Relaxed structures: MoB2

In MoB2, one Mo atom in 8 was replaced by Na, Ni or Ru. All runs used one cell of 24 atoms, in which the atoms and the lattice relaxed.

Na substituting for Mo in MoB2 (R-3m), 1 in 8, relaxed in r2SCAN:
{"group": "R3m", "cell": {"a": 6.03, "c": 21.092}, "sites": [["B", "3a", 0, 0, 0.1824], ["B", "3a", 0, 0, 0.3312], ["B", "3a", 0, 0, 0.6681], ["B", "3a", 0, 0, 0.8153], ["B", "9b", 0.0003, 0.5002, 0.3336], ["B", "9b", 0.0011, 0.5006, 0.6679], ["B", "9b", 0.0058, 0.5029, 0.1784], ["B", "9b", 0.1667, 0.3335, 0.1527], ["Mo", "3a", 0, 0, 0.0751], ["Mo", "9b", 0.0046, 0.5023, 0.0765], ["Mo", "9b", 0.1671, 0.3342, 0.2594], ["Na", "3a", 0, 0, 0.9224]]}

Na substituting for Mo in MoB2 (R-3m), 1 in 8, relaxed in PBEsol:
{"group": "R3m", "cell": {"a": 6.004, "c": 20.997}, "sites": [["B", "3a", 0, 0, 0.1849], ["B", "3a", 0, 0, 0.3319], ["B", "3a", 0, 0, 0.6687], ["B", "3a", 0, 0, 0.8174], ["B", "9b", 0.1667, 0.3334, 0.5142], ["B", "9b", 0.1668, 0.3336, 0.9997], ["B", "9b", 0.1671, 0.3342, 0.6654], ["B", "9b", 0.1697, 0.3394, 0.1546], ["Mo", "3a", 0, 0, 0.9249], ["Mo", "9b", 0.0011, 0.5005, 0.074], ["Mo", "9b", 0.1686, 0.3373, 0.2569], ["Na", "3a", 0, 0, 0.0776]]}

Na substituting for Mo in MoB2 (R-3m), 1 in 8, relaxed in HSE06:
{"group": "R3m", "cell": {"a": 6.01, "c": 20.926}, "sites": [["B", "3a", 0, 0, 0.1852], ["B", "3a", 0, 0, 0.3317], ["B", "3a", 0, 0, 0.6697], ["B", "3a", 0, 0, 0.8173], ["B", "9b", 0.0004, 0.5002, 0.181], ["B", "9b", 0.1668, 0.3337, 0.9999], ["B", "9b", 0.1673, 0.3346, 0.6653], ["B", "9b", 0.1695, 0.3391, 0.1547], ["Mo", "3a", 0, 0, 0.9252], ["Mo", "9b", 0.0011, 0.5005, 0.0735], ["Mo", "9b", 0.17, 0.3399, 0.2568], ["Na", "3a", 0, 0, 0.0776]]}

Ni substituting for Mo in MoB2 (R-3m), 1 in 8, relaxed in r2SCAN:
{"group": "R3m", "cell": {"a": 6.005, "c": 20.859}, "sites": [["B", "3a", 0, 0, 0.1846], ["B", "3a", 0, 0, 0.3311], ["B", "3a", 0, 0, 0.6673], ["B", "3a", 0, 0, 0.8173], ["B", "9b", 0.0005, 0.5002, 0.1801], ["B", "9b", 0.0005, 0.5003, 0.8181], ["B", "9b", 0.004, 0.502, 0.668], ["B", "9b", 0.1689, 0.3378, 0.6663], ["Mo", "3a", 0, 0, 0.9245], ["Mo", "9b", 0.0013, 0.5006, 0.0731], ["Mo", "9b", 0.1667, 0.3333, 0.256], ["Ni", "3a", 0, 0, 0.0908]]}

Ni substituting for Mo in MoB2 (R-3m), 1 in 8, relaxed in PBEsol:
{"group": "R3m", "cell": {"a": 5.978, "c": 20.763}, "sites": [["B", "3a", 0, 0, 0.1829], ["B", "3a", 0, 0, 0.3325], ["B", "3a", 0, 0, 0.6688], ["B", "3a", 0, 0, 0.8156], ["B", "9b", 0.0037, 0.5019, 0.6673], ["B", "9b", 0.1669, 0.3338, 0.1529], ["B", "9b", 0.1669, 0.3338, 0.5155], ["B", "9b", 0.1688, 0.3375, 0.6652], ["Mo", "3a", 0, 0, 0.0755], ["Mo", "9b", 0.1667, 0.3333, 0.4104], ["Mo", "9b", 0.1674, 0.3347, 0.26], ["Ni", "3a", 0, 0, 0.911]]}

Ni substituting for Mo in MoB2 (R-3m), 1 in 8, relaxed in HSE06:
{"group": "R3m", "cell": {"a": 5.994, "c": 20.656}, "sites": [["B", "3a", 0, 0, 0.1853], ["B", "3a", 0, 0, 0.3311], ["B", "3a", 0, 0, 0.6677], ["B", "3a", 0, 0, 0.8168], ["B", "9b", 0.0008, 0.5004, 0.1804], ["B", "9b", 0.0015, 0.5008, 0.8175], ["B", "9b", 0.0042, 0.5021, 0.6683], ["B", "9b", 0.1693, 0.3385, 0.6664], ["Mo", "3a", 0, 0, 0.925], ["Mo", "9b", 0.0001, 0.5001, 0.9229], ["Mo", "9b", 0.0014, 0.5007, 0.0723], ["Ni", "3a", 0, 0, 0.0907]]}

Ru substituting for Mo in MoB2 (R-3m), 1 in 8, relaxed in r2SCAN:
{"group": "R3m", "cell": {"a": 6.013, "c": 20.848}, "sites": [["B", "3a", 0, 0, 0.1817], ["B", "3a", 0, 0, 0.3318], ["B", "3a", 0, 0, 0.6681], ["B", "3a", 0, 0, 0.8174], ["B", "9b", 0.0009, 0.5004, 0.8184], ["B", "9b", 0.0022, 0.5011, 0.1818], ["B", "9b", 0.1668, 0.3336, 0.6656], ["B", "9b", 0.1672, 0.3343, 0.0019], ["Mo", "3a", 0, 0, 0.0752], ["Mo", "9b", 0.1674, 0.3348, 0.2575], ["Mo", "9b", 0.168, 0.336, 0.4095], ["Ru", "3a", 0, 0, 0.9215]]}

Ru substituting for Mo in MoB2 (R-3m), 1 in 8, relaxed in PBEsol:
{"group": "R3m", "cell": {"a": 5.988, "c": 20.764}, "sites": [["B", "3a", 0, 0, 0.1828], ["B", "3a", 0, 0, 0.3319], ["B", "3a", 0, 0, 0.6684], ["B", "3a", 0, 0, 0.8181], ["B", "9b", 0.0004, 0.5002, 0.6678], ["B", "9b", 0.0011, 0.5005, 0.3314], ["B", "9b", 0.167, 0.3341, 0.5151], ["B", "9b", 0.1676, 0.3353, 0.1513], ["Mo", "3a", 0, 0, 0.9248], ["Mo", "9b", 0.0013, 0.5007, 0.0757], ["Mo", "9b", 0.0024, 0.5012, 0.9239], ["Ru", "3a", 0, 0, 0.0783]]}

Ru substituting for Mo in MoB2 (R-3m), 1 in 8, relaxed in HSE06:
{"group": "R3m", "cell": {"a": 5.992, "c": 20.688}, "sites": [["B", "3a", 0, 0, 0.1821], ["B", "3a", 0, 0, 0.3315], ["B", "3a", 0, 0, 0.6683], ["B", "3a", 0, 0, 0.8171], ["B", "9b", 0.0012, 0.5006, 0.8179], ["B", "9b", 0.0023, 0.5011, 0.1822], ["B", "9b", 0.1667, 0.3334, 0.6654], ["B", "9b", 0.1674, 0.3348, 0.0022], ["Mo", "3a", 0, 0, 0.0748], ["Mo", "9b", 0.1675, 0.3351, 0.2577], ["Mo", "9b", 0.1681, 0.3363, 0.4094], ["Ru", "3a", 0, 0, 0.922]]}
